Relaxed structures: Ga2PAs

In Ga2PAs, one As atom in 8 was replaced by Si, Ge or Sb. All runs used one cell of 32 atoms, in which the atoms and the lattice relaxed.

Si substituting for As in Ga2PAs (P-4m2), 1 in 8, relaxed in r2SCAN (our DFT code):
{"group": "I-42m", "cell": {"a": 11.099, "c": 11.121}, "sites": [["As", "2b", 0, 0, 0.5], ["As", "4c", 0, 0.5, 0], ["As", "8i", 0.2496, 0.2496, 0.9992], ["Ga", "8i", 0.1215, 0.1215, 0.8731], ["Ga", "8i", 0.1251, 0.1251, 0.37], ["Ga", "16j", 0.1249, 0.3744, 0.1293], ["P", "16j", 0.0007, 0.25, 0.7499], ["Si", "2a", 0, 0, 0]]}

Si substituting for As in Ga2PAs (P-4m2), 1 in 8, relaxed in LDA (GPAW):
{"group": "I-42m", "cell": {"a": 11.049, "c": 11.071}, "sites": [["As", "2b", 0, 0, 0.5], ["As", "4c", 0, 0.5, 0], ["As", "8i", 0.2495, 0.2495, 0.9991], ["Ga", "8i", 0.1216, 0.1216, 0.8731], ["Ga", "8i", 0.1251, 0.1251, 0.3703], ["Ga", "16j", 0.1248, 0.3743, 0.129], ["P", "16j", 0.0008, 0.25, 0.7499], ["Si", "2a", 0, 0, 0]]}

Ge substituting for As in Ga2PAs (P-4m2), 1 in 8, relaxed in r2SCAN (our DFT code):
{"group": "I-42m", "cell": {"a": 11.109, "c": 11.134}, "sites": [["As", "2b", 0, 0, 0.5], ["As", "4c", 0, 0.5, 0], ["As", "8i", 0.2498, 0.2498, 0.9994], ["Ga", "8i", 0.1229, 0.1229, 0.8715], ["Ga", "8i", 0.125, 0.125, 0.3702], ["Ga", "16j", 0.1247, 0.3744, 0.1291], ["Ge", "2a", 0, 0, 0], ["P", "16j", 0.0006, 0.2504, 0.7495]]}

Ge substituting for As in Ga2PAs (P-4m2), 1 in 8, relaxed in PBEsol (our DFT code):
{"group": "I-42m", "cell": {"a": 11.087, "c": 11.113}, "sites": [["As", "2b", 0, 0, 0.5], ["As", "4c", 0, 0.5, 0], ["As", "8i", 0.2497, 0.2497, 0.9993], ["Ga", "8i", 0.1229, 0.1229, 0.8713], ["Ga", "8i", 0.125, 0.125, 0.37], ["Ga", "16j", 0.1246, 0.3744, 0.1292], ["Ge", "2a", 0, 0, 0], ["P", "16j", 0.0007, 0.2504, 0.7495]]}

Ge substituting for As in Ga2PAs (P-4m2), 1 in 8, relaxed in LDA (GPAW):
{"group": "I-42m", "cell": {"a": 11.056, "c": 11.081}, "sites": [["As", "2b", 0, 0, 0.5], ["As", "4c", 0, 0.5, 0], ["As", "8i", 0.2497, 0.2497, 0.9992], ["Ga", "8i", 0.1227, 0.1227, 0.8719], ["Ga", "8i", 0.125, 0.125, 0.3705], ["Ga", "16j", 0.1246, 0.3744, 0.1288], ["Ge", "2a", 0, 0, 0], ["P", "16j", 0.0007, 0.2503, 0.7495]]}

Sb substituting for As in Ga2PAs (P-4m2), 1 in 8, relaxed in r2SCAN (our DFT code):
{"group": "I-42m", "cell": {"a": 11.168, "c": 11.182}, "sites": [["As", "2b", 0, 0, 0.5], ["As", "4c", 0, 0.5, 0], ["As", "8i", 0.2483, 0.2483, 0.4999], ["Ga", "8i", 0.1241, 0.1241, 0.3711], ["Ga", "8i", 0.1313, 0.1313, 0.8639], ["Ga", "16j", 0.1237, 0.375, 0.1282], ["P", "16j", 0.0003, 0.2519, 0.7479], ["Sb", "2a", 0, 0, 0]]}

Sb substituting for As in Ga2PAs (P-4m2), 1 in 8, relaxed in LDA (GPAW):
{"group": "I-42m", "cell": {"a": 11.111, "c": 11.122}, "sites": [["As", "2b", 0, 0, 0.5], ["As", "4c", 0, 0.5, 0], ["As", "8i", 0.2484, 0.2484, 0.5], ["Ga", "8i", 0.1241, 0.1241, 0.3713], ["Ga", "8i", 0.1309, 0.1309, 0.8646], ["Ga", "16j", 0.1238, 0.375, 0.128], ["P", "16j", 0.0002, 0.2518, 0.7479], ["Sb", "2a", 0, 0, 0]]}
